Relaxed structures: Pt3TeSe5

Biaxial strain was applied to Pt3TeSe5 in the (010) plane. Positive strain is tensile. Indices refer to the conventional cell of the ordered crystal (Cm). On the hexagonal axes of the simpler crystal in which Se and Te aren't told apart, (010) is of the type {11-20}. The atoms and the rest of the lattice relaxed, so that the only stress is the imposed one.

Pt3TeSe5 (Cm), -1.6% biaxial strain in the (010) plane, relaxed in PBE+D3(BJ) (VASP):
{"group": "Cm", "cell": {"a": 11.58, "b": 3.86, "c": 8.07, "beta": 92.07}, "sites": [["Pt", "2a", 0.0014, 0, 0.0011], ["Pt", "2a", 0.1656, 0.5, 0.3259], ["Pt", "2a", 0.3361, 0, 0.6698], ["Se", "2a", 0.0368, 0.5, 0.8062], ["Se", "2a", 0.2029, 0, 0.1277], ["Se", "2a", 0.3027, 0.5, 0.8668], ["Se", "2a", 0.364, 0.5, 0.4679], ["Se", "2a", 0.4654, 0, 0.1964], ["Te", "2a", 0.1252, 0, 0.5381]]}

Pt3TeSe5 (Cm), -0.8% biaxial strain in the (010) plane, relaxed in PBE+D3(BJ) (VASP):
{"group": "Cm", "cell": {"a": 11.675, "b": 3.842, "c": 8.136, "beta": 92.07}, "sites": [["Pt", "2a", 0.0015, 0, 0.0009], ["Pt", "2a", 0.1656, 0.5, 0.326], ["Pt", "2a", 0.3359, 0, 0.6699], ["Se", "2a", 0.0357, 0.5, 0.8058], ["Se", "2a", 0.2019, 0, 0.1277], ["Se", "2a", 0.3037, 0.5, 0.867], ["Se", "2a", 0.3631, 0.5, 0.4681], ["Se", "2a", 0.4666, 0, 0.1962], ["Te", "2a", 0.1259, 0, 0.5384]]}

Pt3TeSe5 (Cm), +0.8% biaxial strain in the (010) plane, relaxed in PBE+D3(BJ) (VASP):
{"group": "Cm", "cell": {"a": 11.863, "b": 3.807, "c": 8.267, "beta": 92.07}, "sites": [["Pt", "2a", 0.0018, 0, 0.0004], ["Pt", "2a", 0.1656, 0.5, 0.3263], ["Pt", "2a", 0.3355, 0, 0.6701], ["Se", "2a", 0.0336, 0.5, 0.8053], ["Se", "2a", 0.1998, 0, 0.1277], ["Se", "2a", 0.3058, 0.5, 0.8672], ["Se", "2a", 0.3612, 0.5, 0.4687], ["Se", "2a", 0.4692, 0, 0.1958], ["Te", "2a", 0.1276, 0, 0.5386]]}

Pt3TeSe5 (Cm), +1.6% biaxial strain in the (010) plane, relaxed in PBE+D3(BJ) (VASP):
{"group": "Cm", "cell": {"a": 11.957, "b": 3.79, "c": 8.333, "beta": 92.07}, "sites": [["Pt", "2a", 0.0019, 0, 0.0001], ["Pt", "2a", 0.1656, 0.5, 0.3264], ["Pt", "2a", 0.3353, 0, 0.6702], ["Se", "2a", 0.0325, 0.5, 0.8051], ["Se", "2a", 0.1988, 0, 0.1278], ["Se", "2a", 0.3068, 0.5, 0.8672], ["Se", "2a", 0.3603, 0.5, 0.4691], ["Se", "2a", 0.4705, 0, 0.1955], ["Te", "2a", 0.1284, 0, 0.5386]]}

Pt3TeSe5 (Cm), +1.6% biaxial strain in the (010) plane, other dimensions held, relaxed in PBE+D3(BJ) (VASP):
{"group": "Cm", "cell": {"a": 11.957, "b": 3.824, "c": 8.333, "beta": 92.07}, "sites": [["Pt", "2a", 0.002, 0, 0.9999], ["Pt", "2a", 0.1655, 0.5, 0.3266], ["Pt", "2a", 0.3353, 0, 0.6702], ["Se", "2a", 0.0324, 0.5, 0.8057], ["Se", "2a", 0.1985, 0, 0.129], ["Se", "2a", 0.3072, 0.5, 0.8663], ["Se", "2a", 0.3599, 0.5, 0.4701], ["Se", "2a", 0.4708, 0, 0.1943], ["Te", "2a", 0.1285, 0, 0.5378]]}
